Relaxed structures: YbH2

Films of YbH2 with (110) faces were cut to different thicknesses. Each has the bulk's composition, and bare surfaces. The in-plane lattice was held at the bulk's, and all atoms relaxed.

The (110) surface of YbH2 (Pnma), 4.4 Å film, relaxed in PBEsol (VASP):
18
Lattice="6.6153 0 0 0 6.5566 0 0 0 17.2846" pbc="T T F"
H 0.381 1.213 6.552
H 5.16 3.984 7.197
Yb 2.411 0.776 7.3
Yb 5.784 6.09 7.343
H 2.159 2.87 7.504
H 1.228 5.447 7.816
H 4.553 1.425 7.896
H 3.71 5.848 8.243
Yb 0.066 2.827 8.338
Yb 3.597 3.73 8.947
H 6.569 0.708 9.042
H 5.725 5.132 9.388
H 2.435 1.109 9.468
H 1.504 3.686 9.78
Yb 4.494 0.467 9.942
Yb 1.252 5.781 9.985
H 5.118 2.573 10.088
H 3.282 5.343 10.732

The (110) surface of YbH2 (Pnma), 5.9 Å film, relaxed in PBEsol (VASP):
24
Lattice="6.6153 0 0 0 6.5566 0 0 0 18.7644" pbc="T T F"
H 0.486 1.032 6.62
H 5.277 3.867 7.04
H 2.021 2.899 7.289
Yb 2.565 0.813 7.351
Yb 6.07 5.844 7.438
H 1.595 5.503 8.097
H 4.472 1.791 8.196
H 4.039 6.02 8.205
Yb 0.067 2.594 8.367
Yb 3.471 3.904 8.594
H 6.421 0.503 9.123
H 5.727 4.569 9.315
H 2.159 1.291 9.449
H 1.466 3.781 9.642
Yb 4.416 0.626 10.17
Yb 1.205 5.873 10.397
H 3.847 2.742 10.559
H 3.415 5.07 10.568
H 6.291 2.224 10.667
Yb 1.817 2.566 11.326
Yb 5.321 4.091 11.414
H 5.865 6.177 11.475
H 2.61 0.588 11.724
H 0.785 4.31 12.145

The (110) surface of YbH2 (Pnma), 7.4 Å film, relaxed in PBEsol (VASP):
30
Lattice="6.6153 0 0 0 6.5566 0 0 0 20.2442" pbc="T T F"
H 0.356 1.374 6.434
H 5.028 4.217 6.956
Yb 5.722 6.295 7.213
H 1.959 3.012 7.46
Yb 2.204 0.918 7.588
H 4.47 1.77 7.95
H 1.172 5.422 7.967
Yb 6.523 3.077 8.147
H 3.767 6.116 8.09
Yb 3.414 4.057 8.643
H 0.064 0.888 8.792
H 5.616 5.126 9.134
H 2.398 1.161 9.771
H 1.194 3.693 9.917
Yb 4.572 0.614 10.009
Yb 0.922 5.943 10.236
H 4.3 2.864 10.327
H 3.097 5.395 10.473
H 6.494 1.431 11.11
H 5.431 5.668 11.452
Yb 2.08 2.5 11.601
Yb 5.587 3.48 12.097
H 1.728 0.44 12.154
H 4.322 1.135 12.277
H 1.025 4.787 12.294
Yb 3.29 5.638 12.657
H 3.536 3.544 12.785
Yb 6.387 0.261 13.031
H 0.467 2.339 13.288
H 5.138 5.182 13.81

The (110) surface of YbH2 (Pnma), 8.9 Å film, relaxed in PBEsol (VASP):
36
Lattice="6.6153 0 0 0 6.5566 0 0 0 21.724" pbc="T T F"
H 0.455 1.197 6.514
H 5.184 4.105 6.932
H 2.088 2.864 7.261
Yb 5.842 6.157 7.316
Yb 2.308 0.787 7.662
H 1.283 5.269 7.941
H 4.592 1.67 8.005
Yb 0.058 2.921 8.075
H 3.9 6.029 8.18
Yb 3.481 3.944 8.521
H 0.15 0.722 8.943
H 5.694 4.75 9.332
H 1.518 3.544 9.616
H 2.413 0.885 9.801
Yb 4.596 0.609 10.119
H 3.909 2.707 10.255
Yb 1.109 5.657 10.304
H 3.407 5.192 10.552
H 6.311 1.914 11.172
Yb 1.993 2.379 11.42
H 5.809 5.985 11.469
Yb 5.122 3.888 11.604
H 0.689 4.163 11.923
H 1.585 0.266 12.108
H 4.024 1.471 12.392
H 2.952 4.001 12.781
Yb 6.237 0.666 13.203
H 5.818 2.75 13.544
Yb 3.045 6.199 13.649
H 5.126 4.948 13.719
H 1.819 1.991 13.783
Yb 0.794 4.065 14.062
Yb 3.876 2.878 14.408
H 1.015 6.143 14.463
H 4.534 0.827 14.792
H 2.647 4.475 15.21
